Relaxed structures: Ba2LaNbO6

The amount of F in Ba2LaNbO6 was varied, by putting it in place of one O atom (4-fold site) in cells of 20 and 10 atoms. In each cell the atoms and the lattice relaxed.

F substituting for O (4-fold site) in Ba2LaNbO6 (C2/m), 8.33% F, spin-polarized, relaxed in PBE (Quantum ESPRESSO):
20
Lattice="0.0376 -6.1385 -0.0199 -1.7491 3.0637 -5.0063 10.786 -0.0642 -0.0892" pbc="T T T"
Nb 8.915 0.04 -4.995
O 8.476 -1.773 -4.226
O 7.713 1.064 -3.963
O 2.903 1.435 -4.015
O 2.548 -1.834 -3.908
Ba 0.09 -3.112 -3.819
O 5.231 -2.919 -3.745
Ba 5.234 -0.048 -3.743
O -0.319 0.238 -3.647
La 7.282 -3.075 -2.566
La 1.81 -0.098 -2.574
O 9.449 -3.45 -1.537
Ba 3.846 -3.073 -1.353
O 3.844 -0.209 -1.355
Ba 8.979 0.004 -1.284
F 1.392 -4.226 -1.176
O 6.525 -1.304 -1.206
O 6.174 -4.56 -1.086
O 0.627 -1.418 -0.945
Nb 5.401 -0.034 -0.046

F substituting for O (4-fold site) in Ba2LaNbO6 (C2/m), 16.7% F, spin-polarized, relaxed in PBE (Quantum ESPRESSO):
10
Lattice="5.3444 -3.2719 -0.0199 5.2459 3.1026 -0.0397 1.6631 3.1428 4.9951" pbc="T T T"
Nb 5.204 0.051 0.025
O 4.214 1.612 0.722
O 6.738 0.188 1.31
Ba 7.083 2.974 1.289
O 4.287 -1.281 1.373
La 3.495 3.069 2.411
O 5.597 2.653 3.564
O 7.899 4.342 3.613
Ba 5.18 -0.005 3.674
F 8.066 1.329 4.21
